Relaxed structures: La2RhCuGe4

In La2RhCuGe4, every La atom was replaced by Ce or Lu. Each began in the structure of La2RhCuGe4, and the atoms and the lattice relaxed within its symmetry.

Lu2RhCuGe4 (Amm2), held on the lattice of La2RhCuGe4, relaxed in PBEsol (VASP):
{"group": "Amm2", "cell": {"a": 4.305, "b": 4.32, "c": 17.079}, "sites": [["Cu", "2b", 0.5, 0, 0.4396], ["Ge", "2a", 0, 0, 0.3625], ["Ge", "2a", 0, 0, 0.6516], ["Ge", "2b", 0.5, 0, 0.5757], ["Ge", "2b", 0.5, 0, 0.8618], ["Lu", "2a", 0, 0, 0.9919], ["Lu", "2b", 0.5, 0, 0.2203], ["Rh", "2a", 0, 0, 0.7915]]}
